In3BSbAs3 (Amm2)

This crystal was built from In3GaPAs3 (Amm2; itself made from InAs by substitution) by replacing P by Sb, then replacing Ga by B.

The geometry is from r2SCAN (our DFT code, 500 eV cutoff) under symmetry constraints. Values from the hybrid HSE06 (our DFT code) and PBEsol (VASP) follow a separate relaxation.

Computing times, on virtual CPUs of a shared AMD EPYC server
Method | k-points | One run
r2SCAN (our DFT code) | 6×4×4 | 73 s on 1 CPU
PBEsol (VASP) | 6×4×4 | not given
HSE06 (our DFT code) | 4×2×2 | 66 s on 1 CPU
One run is the wall time to compute the 8-atom cell from scratch, at fixed geometry with those k-points, plus any analysis of its bands, orbitals and charges, which differs between methods. Semilocal runs correct the energies, forces and stresses of HSE06 (our DFT code) for a coarse k-mesh, and a single run's time leaves them out.

Spin-orbit coupling is left out of the properties listed below, though the crystal holds Sb. The HSE06 k-mesh is coarse, which can put its gap about 0.1 eV off.

The crystal is orthorhombic (Amm2). Its primitive cell in JSON:
{"lattice_angstrom": [[0.0, 0.0, 4.1586], [2.4825, -6.838, 0.0], [7.2746, -0.0368, 0.0]], "species": ["Sb", "B", "As", "As", "As", "In", "In", "In"], "fractional": [[0.0, 0.4753, 0.4753], [0.5, 0.3651, 0.3651], [0.0, 0.997, 0.997], [0.5, 0.0505, 0.4801], [0.5, 0.4801, 0.0505], [0.5, 0.8713, 0.8713], [0.0, 0.8891, 0.3716], [0.0, 0.3716, 0.8891]]}

Band gap (eV): r2SCAN gives 0.00, HSE06 gives 0.36, PBEsol gives 0.00
Formation energy (eV/atom): r2SCAN gives −0.091, HSE06 gives −0.066, PBEsol gives 0.057
Volume per atom (Å³): r2SCAN gives 25.81, HSE06 gives 25.63, PBEsol gives 25.46
Bulk modulus (GPa): PBEsol gives 61

It has no band gap in r2SCAN.

At 0 K, r2SCAN finds no imaginary vibration at the zone centre.